Trigonal Hg2NBr from first principles

The starting structure is that of ZnO (F-43m), with Zn replaced by Hg and O replaced by equal parts of N and Br in one ordered arrangement.

How was it computed?
We optimised the atoms and lattice with plane-wave PBE+D3(BJ) in our DFT code, keeping the symmetry. For comparison we relaxed it with the machine-learned potential PET-OMat-S+D3(BJ).

Computing times, on virtual CPUs of a shared Intel Xeon (Granite Rapids) server
Method | k-points | One run
PBE+D3(BJ) (our DFT code) | 9×9×9 | 56 s on 1 CPU
r2SCAN+D3(BJ) (VASP) | 9×9×9 | not given
HSE06 (our DFT code) | 5×5×5 | 4 min on 1 CPU
PET-OMat-S+D3(BJ) | n/a | under 1 s on 1 CPU
One run is the wall time to compute the 4-atom cell from scratch, at fixed geometry with those k-points, plus any analysis of its bands, orbitals and charges, which differs between methods.

A machine-learned potential finds that this structure, once disturbed, distorts and gains at least 145 meV per atom. The formation energy's elemental references include the Br2 molecule.

Where are the atoms?
{"space_group": "R3m (No. 160, hexagonal axes)", "abc_angstrom": [3.9, 3.9, 21.964], "angles": [90, 90, 120], "sites": [["N", "3a", 0, 0, 0.8724], ["Br", "3a", 0, 0, 0.3826], ["Hg", "3a", 0, 0, 0.9694], ["Hg", "3a", 0, 0, 0.5255]]}

What does the calculation predict?
Formation energy (eV/atom): PBE+D3(BJ) gives 0.413, PET-OMat-S+D3(BJ) gives 0.377
Volume per atom (Å³): PBE+D3(BJ) gives 24.11, PET-OMat-S+D3(BJ) gives 24.15
Highest TO phonon at Γ (cm⁻¹): PBE+D3(BJ) gives 460, PET-OMat-S+D3(BJ) gives 434

It has no band gap in PBE+D3(BJ).

What is known of its stability?
At 0 K, PBE+D3(BJ) finds a vibration that is very soft or unstable. In PBE+D3(BJ) it is unstable against its elements.